Ti4PAsSb2 (P2/m)

Ti4PAsSb2 was derived from Sc4PAsSb2 (P2/m) by replacing Sc by Ti.

How was it computed?
We optimised the atoms and lattice with plane-wave r2SCAN in VASP, keeping the symmetry. We then ran the hybrid HSE06 (VASP) on the result. For comparison we relaxed it with PBEsol (VASP) and the machine-learned potential PET-OMAD-S.

Computing times, on virtual CPUs of a shared Intel Xeon server
Method | k-points | One run
r2SCAN (VASP) | 6×10×6 | 3.2 min on 4 CPUs
PBEsol (VASP) | 6×10×6 | 2.9 min on 2 CPUs
r2SCAN-L (VASP) | 6×10×6 | 11 min on 2 CPUs
HSE06 (VASP) | 6×8×6 | 59 min on 16 CPUs
PET-OMAD-S | n/a | under 1 s on 1 CPU
One run is the wall time to compute the 8-atom cell from scratch, at fixed geometry with those k-points, plus any analysis of its bands, orbitals and charges, which differs between methods. HSE06 (VASP) takes its exact exchange from every second k-point along each axis.

The formation energy's elemental references include orthorhombic P. HSE06 tends to make a metal's bands too wide and its moments too large, so a GGA is often nearer to measurement. The density of states is a broadened average over interpolated bands, and can be 20% or more from the value at the Fermi level itself.

Where are the atoms?
Monoclinic, P2/m (No. 10), with a = 6.437 Å, b = 3.685 Å, c = 6.715 Å, β = 108.5°
P 1g (1/2, 0, 1/2)
Ti 2m (0.251, 0, 0.704), 2n (0.279, 1/2, 0.299)
As 1f (0, 1/2, 1/2)
Sb 1a (0, 0, 0), 1e (1/2, 1/2, 0)

What is known of its stability?
At 0 K, PET-OMAD-S finds no imaginary vibration in a supercell of 64 atoms.

What does the calculation predict?
Method | Formation energy (eV/atom) | Volume per atom (Å³) | Bulk modulus (GPa) | Density of states at E_F (states/eV per atom)
r2SCAN | −0.817 | 18.88 | n/a | 0.65
HSE06 | n/a | n/a | n/a | 0.43
PBEsol | −0.777 | 18.28 | n/a | 0.63
PET-OMAD-S | −0.777 | 18.28 | 110 | n/a

It has no band gap in r2SCAN, and the states at the Fermi level are mainly Ti d. It has none in HSE06 either.